Relaxed structures: Ti2IrRhCo2Al2

In Ti2IrRhCo2Al2, one Ti atom in 8 was replaced by Nb or Hf. All runs used one cell of 32 atoms, in which the atoms and the lattice relaxed.

Nb substituting for Ti in Ti2IrRhCo2Al2 (P-4m2), 1 in 8, spin-polarized, relaxed in r2SCAN:
32
Lattice="-4.2435 4.244 5.9985 4.2435 4.244 5.9985 4.2435 4.244 -5.9985" pbc="T T T"
Ti 2.12 4.244 -1.497
Al 4.244 6.366 -1.474
Rh 2.124 6.366 0.002
Rh 6.363 6.366 0.001
Nb 0 2.122 1.495
Al 2.134 4.256 1.492
Ti 0 6.366 1.498
Ti 4.244 6.366 1.498
Al 2.134 8.476 1.492
Al 6.353 8.476 1.492
Ir 4.244 4.246 2.997
Ir 0 4.253 3.008
Co -2.117 6.366 3.002
Co 2.117 6.366 3.002
Ir 0 8.479 3.008
Ir 4.244 8.486 2.997
Co 2.136 10.61 3.009
Co 6.351 10.61 3.009
Ti -2.123 4.244 4.501
Ti 2.123 4.244 4.501
Al 0 6.366 4.507
Al 4.244 6.366 4.49
Ti 2.123 8.488 4.501
Al 4.244 10.61 4.506
Co 0 4.249 5.994
Rh -2.112 6.366 5.993
Rh 2.112 6.366 5.993
Co 0 8.483 5.994
Co 4.244 8.502 5.989
Co 4.244 12.718 5.989
Ti 0 6.366 7.498
Al 2.11 8.5 7.49

Nb substituting for Ti in Ti2IrRhCo2Al2 (P-4m2), 1 in 8, spin-polarized, relaxed in PBEsol:
32
Lattice="-4.2124 4.213 5.9543 4.2124 4.213 5.9543 4.2124 4.213 -5.9543" pbc="T T T"
Ti 2.104 4.214 -1.484
Al 4.212 6.32 -1.462
Rh 2.108 6.32 0.001
Rh 6.317 6.32 0.001
Nb 0 2.107 1.482
Al 2.117 4.225 1.479
Ti 0 6.32 1.484
Ti 4.212 6.32 1.484
Al 2.117 8.414 1.479
Al 6.308 8.414 1.479
Ir 0 4.227 2.989
Ir 4.212 4.215 2.975
Co -2.101 6.32 2.979
Co 2.101 6.32 2.979
Ir 0 8.412 2.989
Ir 4.212 8.424 2.975
Co 2.117 10.533 2.985
Co 6.308 10.533 2.985
Ti -2.108 4.212 4.47
Ti 2.108 4.212 4.47
Al 0 6.32 4.477
Al 4.212 6.32 4.459
Ti 2.108 8.427 4.47
Al 4.212 10.533 4.475
Co 0 4.218 5.95
Rh -2.091 6.32 5.945
Rh 2.091 6.32 5.945
Co 0 8.421 5.95
Co 4.212 8.436 5.947
Co 4.212 12.629 5.947
Ti 0 6.32 7.441
Al 2.095 8.438 7.433

Hf substituting for Ti in Ti2IrRhCo2Al2 (P-4m2), 1 in 8, spin-polarized, relaxed in r2SCAN:
32
Lattice="-4.2471 4.2499 6.0054 4.2471 4.2499 6.0054 4.2471 4.2499 -6.0054" pbc="T T T"
Ti 2.121 4.252 -1.498
Al 4.247 6.375 -1.478
Co 4.247 4.252 0.002
Rh 2.123 6.375 -0.001
Rh 6.371 6.375 -0.001
Co 4.247 8.498 0.002
Hf 0 2.125 1.491
Al 2.136 4.265 1.495
Ti 0 6.375 1.497
Ti 4.247 6.375 1.498
Al 2.136 8.485 1.495
Al 6.358 8.485 1.495
Ir 0 4.29 3.032
Co 2.126 6.375 3.002
Co 6.368 6.375 3.002
Ir 0 8.46 3.032
Ir 4.247 8.501 3.003
Co 2.165 10.625 3.031
Co 6.329 10.625 3.031
Ti -2.126 4.248 4.507
Ti 2.126 4.248 4.507
Al 0 6.375 4.515
Al 4.247 6.375 4.488
Ti 2.126 8.502 4.507
Al 4.247 10.625 4.511
Rh -2.085 6.375 5.979
Rh 2.085 6.375 5.979
Co 4.247 8.542 5.975
Co 4.247 12.707 5.975
Ti 0 6.375 7.508
Al 2.111 8.515 7.501
Ir 0 8.499 9.008

Hf substituting for Ti in Ti2IrRhCo2Al2 (P-4m2), 1 in 8, spin-polarized, relaxed in PBEsol:
32
Lattice="-4.2156 4.219 5.9618 4.2156 4.219 5.9618 4.2156 4.219 -5.9618" pbc="T T T"
Ti 2.105 4.222 -1.485
Al 4.216 6.329 -1.467
Co 4.216 4.223 0.004
Rh 2.108 6.329 -0.001
Rh 6.323 6.329 -0.001
Co 4.216 8.434 0.004
Hf 0 2.11 1.478
Al 2.12 4.234 1.483
Ti 0 6.329 1.483
Ti 4.216 6.329 1.487
Al 2.12 8.423 1.483
Al 6.311 8.423 1.483
Ir 0 4.26 3.011
Co 2.111 6.329 2.98
Co 6.32 6.329 2.98
Ir 0 8.397 3.011
Ir 4.216 8.44 2.981
Co 2.151 10.548 3.01
Co 6.28 10.548 3.01
Ti -2.111 4.216 4.477
Ti 2.111 4.216 4.477
Al 0 6.329 4.484
Al 4.216 6.329 4.456
Ti 2.111 8.441 4.477
Al 4.216 10.548 4.48
Rh -2.067 6.329 5.934
Rh 2.067 6.329 5.934
Co 4.216 8.482 5.93
Co 4.216 12.614 5.93
Al 2.096 8.453 7.445
Ti 0 6.329 7.453
Ir 0 8.436 8.943
